CoZnTi2O6 (P1)

The starting structure is that of MnNiTi2O6 (R3), with Ni replaced by Co, and Mn replaced by Zn.

Method
VASP relaxed the atoms and the lattice in PBE+U, with PBE PAW potentials (O, Ti_pv, Co, Zn), a 520 eV cutoff, Gaussian smearing of 0.05 eV, U = 3.32 eV on Co d and 6×6×6 k-points along the computed cell's own vectors. r2SCAN was run once at that geometry, with no U, from the same starting spins. The spins are collinear and spin–orbit coupling is left out, so no moment has an orbital part. An atom's moment is the part within a sphere round it, so the atoms' moments needn't add up to the cell's. In a test, such moments on V to Ni lay typically 0.2 to 0.4 μB from measured ordered moments. In a test, a search of spin orders like the one below ended with antiparallel spins for three in four known antiferromagnets, and with parallel ones for seven in eight ferromagnets.

Computing times, on virtual CPUs of a shared server
Method | k-points | Work | Runs | Total CPU time
PBE+U (VASP) | 6×6×6 | 1 cell of 10 atoms, relaxed | 12 | 6.1 h
r2SCAN (VASP) | 6×6×6 | 1 cell of 10 atoms, fixed geometry | 1 | 1.8 h
A total includes any relaxation, mostly from another method's geometry, and further runs for band edges, spin states, other properties or references, whose cells and meshes can differ.

The relaxed crystal lies within 0.1 Å of the higher symmetry R3. In a test of crystals so near a higher symmetry, about one in twenty had stopped over 1 meV per atom short of its minimum. The PBE+U formation energy is against the pure elements, each relaxed by the same method but with no U on Co. It includes the fitted corrections of Wang et al. (2021) that the Materials Project uses: −0.687 eV for each O and −1.638 eV for each Co. In a test on known compounds, such values lay typically 0.05 eV per atom from measured enthalpies, and over 0.18 in one case of ten. It doesn't show whether the crystal is stable against other compounds.

Structure
The crystal is triclinic, P1 (No. 1), with a = 5.105 Å, b = 5.120 Å, c = 5.531 Å, α = 90.4°, β = 117.2°, γ = 119.8°. These and the sites are of the conventional cell, and the computed one has 10 atoms.

Element | Site | Position | Spin moment in PBE+U (μB) | Spin moment in r2SCAN (μB)
O | 1a | 0.7855, 0.2272, 0.7395 | 0.03 | 0.04
O | 1a | 0.5164, 0.5686, 0.7396 | 0.02 | 0.03
O | 1a | 0.1740, 0.9542, 0.7387 | 0.02 | 0.03
O | 1a | 0.2111, 0.7762, 0.2641 | 0.02 | 0.04
O | 1a | 0.4920, 0.4408, 0.2640 | 0.03 | 0.05
O | 1a | 0.8288, 0.0583, 0.2660 | 0.02 | 0.04
Ti | 1a | 0.2876, 0.1468, 0.4312 | 0.03 | 0.02
Ti | 1a | 0.7075, 0.8559, 0.5609 | 0.05 | 0.04
Co | 1a | 0.7080, 0.3549, 0.0588 | 2.72 | 2.67
Zn | 1a | 0.2777, 0.6434, 0.9176 | 0.00 | 0.00

Results
Net spin moment of the 10-atom cell: PBE+U gives 3.00 μB, r2SCAN gives 3.00 μB
Formation energy: PBE+U gives −2.709 eV/atom
Volume: PBE+U gives 10.63 Å³ per atom

In PBE+U the state given has parallel spins, and a gap at the computed k-points. Its spins started with sizes of 0.6 μB on Ti and 4 μB on Co. The crystal was first relaxed from a start with parallel spins, and two other patterns of signs were then tried at that geometry. The first state was taken further. The nearest other had antiparallel spins that cancel, and lay 10 meV per atom of Co above it. So small a difference leaves the true order open. While the symmetry was kept, the lowest of these states had partly filled d levels and no gap. So it was relaxed again with no symmetry, which lets the d orbitals fill otherwise. That lowered it by 82 meV per atom, and gave the structure and values here. The orders weren't compared again. Any distortions of under 0.02 Å were then averaged out. The crystal started in the space group R3 and ended in P1. That change may belong to this one state at 0 K, and need not be seen in a sample.